Relaxed structures: Ba2ZrO4

In Ba2ZrO4, one Ba atom in 10 was replaced by Sr or Cs. All runs used one cell of 35 atoms, in which the atoms and the lattice relaxed.

Sr substituting for Ba in Ba2ZrO4 (I4/mmm), 1 in 10, relaxed in r2SCAN:
{"group": "I4", "cell": {"a": 9.364, "c": 13.408}, "sites": [["Ba", "2a", 0, 0, 0.9525], ["Ba", "8c", 0.0986, 0.2984, 0.4518], ["Ba", "8c", 0.1034, 0.2998, 0.7475], ["O", "2a", 0, 0, 0.4387], ["O", "2a", 0, 0, 0.7564], ["O", "4b", 0, 0.5, 0.105], ["O", "8c", 0.0982, 0.3024, 0.9425], ["O", "8c", 0.0987, 0.2888, 0.2579], ["O", "8c", 0.0992, 0.802, 0.0991], ["O", "8c", 0.1007, 0.8001, 0.6002], ["Sr", "2a", 0, 0, 0.245], ["Zr", "2a", 0, 0, 0.5991], ["Zr", "8c", 0.099, 0.299, 0.1004]]}

Sr substituting for Ba in Ba2ZrO4 (I4/mmm), 1 in 10, relaxed in PBEsol:
{"group": "I4", "cell": {"a": 9.312, "c": 13.262}, "sites": [["Ba", "2a", 0, 0, 0.753], ["Ba", "8c", 0.0983, 0.2986, 0.2523], ["Ba", "8c", 0.1042, 0.2995, 0.547], ["O", "2a", 0, 0, 0.2381], ["O", "2a", 0, 0, 0.5577], ["O", "4b", 0, 0.5, 0.4062], ["O", "8c", 0.0979, 0.304, 0.7414], ["O", "8c", 0.0992, 0.2867, 0.0589], ["O", "8c", 0.0994, 0.8017, 0.898], ["O", "8c", 0.1006, 0.8, 0.4004], ["Sr", "2a", 0, 0, 0.0459], ["Zr", "2a", 0, 0, 0.399], ["Zr", "8c", 0.099, 0.299, 0.9004]]}

Sr substituting for Ba in Ba2ZrO4 (I4/mmm), 1 in 10, relaxed in r2SCAN+D3(BJ):
{"group": "I4", "cell": {"a": 9.336, "c": 13.366}, "sites": [["Ba", "2a", 0, 0, 0.9523], ["Ba", "8c", 0.0987, 0.2985, 0.4517], ["Ba", "8c", 0.1033, 0.2998, 0.7477], ["O", "2a", 0, 0, 0.4382], ["O", "2a", 0, 0, 0.7567], ["O", "4b", 0, 0.5, 0.1052], ["O", "8c", 0.098, 0.3025, 0.9422], ["O", "8c", 0.0987, 0.2886, 0.2583], ["O", "8c", 0.0993, 0.802, 0.099], ["O", "8c", 0.1007, 0.8, 0.6002], ["Sr", "2a", 0, 0, 0.2453], ["Zr", "2a", 0, 0, 0.5989], ["Zr", "8c", 0.099, 0.299, 0.1005]]}

Cs substituting for Ba in Ba2ZrO4 (I4/mmm), 1 in 10, spin-polarized, relaxed in r2SCAN:
{"group": "I4", "cell": {"a": 9.406, "c": 13.552}, "sites": [["Ba", "2a", 0, 0, 0.9554], ["Ba", "8c", 0.0991, 0.2994, 0.4529], ["Ba", "8c", 0.0994, 0.3034, 0.7475], ["Cs", "2a", 0, 0, 0.2552], ["O", "2a", 0, 0, 0.4542], ["O", "2a", 0, 0, 0.7611], ["O", "4b", 0, 0.5, 0.0916], ["O", "8c", 0.0975, 0.7992, 0.6018], ["O", "8c", 0.0995, 0.3215, 0.2545], ["O", "8c", 0.1029, 0.7943, 0.0966], ["O", "8c", 0.1053, 0.3005, 0.9427], ["Zr", "2a", 0, 0, 0.6056], ["Zr", "8c", 0.1002, 0.2998, 0.1002]]}

Cs substituting for Ba in Ba2ZrO4 (I4/mmm), 1 in 10, spin-polarized, relaxed in PBEsol:
{"group": "I4", "cell": {"a": 9.352, "c": 13.388}, "sites": [["Ba", "2a", 0, 0, 0.7556], ["Ba", "8c", 0.0985, 0.3035, 0.5473], ["Ba", "8c", 0.0988, 0.2988, 0.2533], ["Cs", "2a", 0, 0, 0.0542], ["O", "2a", 0, 0, 0.2532], ["O", "2a", 0, 0, 0.5627], ["O", "4b", 0, 0.5, 0.3906], ["O", "8c", 0.0971, 0.7989, 0.4021], ["O", "8c", 0.0985, 0.3227, 0.0557], ["O", "8c", 0.1032, 0.7939, 0.8965], ["O", "8c", 0.1063, 0.3003, 0.7417], ["Zr", "2a", 0, 0, 0.4059], ["Zr", "8c", 0.1001, 0.2999, 0.9002]]}

Cs substituting for Ba in Ba2ZrO4 (I4/mmm), 1 in 10, spin-polarized, relaxed in r2SCAN+D3(BJ):
{"group": "I4", "cell": {"a": 9.376, "c": 13.5}, "sites": [["Ba", "2a", 0, 0, 0.7554], ["Ba", "8c", 0.0992, 0.2996, 0.2527], ["Ba", "8c", 0.0997, 0.3034, 0.5477], ["Cs", "2a", 0, 0, 0.0554], ["O", "2a", 0, 0, 0.2535], ["O", "2a", 0, 0, 0.5612], ["O", "4b", 0, 0.5, 0.3917], ["O", "8c", 0.0976, 0.7994, 0.4016], ["O", "8c", 0.0997, 0.3214, 0.055], ["O", "8c", 0.1028, 0.7945, 0.8968], ["O", "8c", 0.105, 0.3004, 0.7423], ["Zr", "2a", 0, 0, 0.4057], ["Zr", "8c", 0.1003, 0.2999, 0.9004]]}
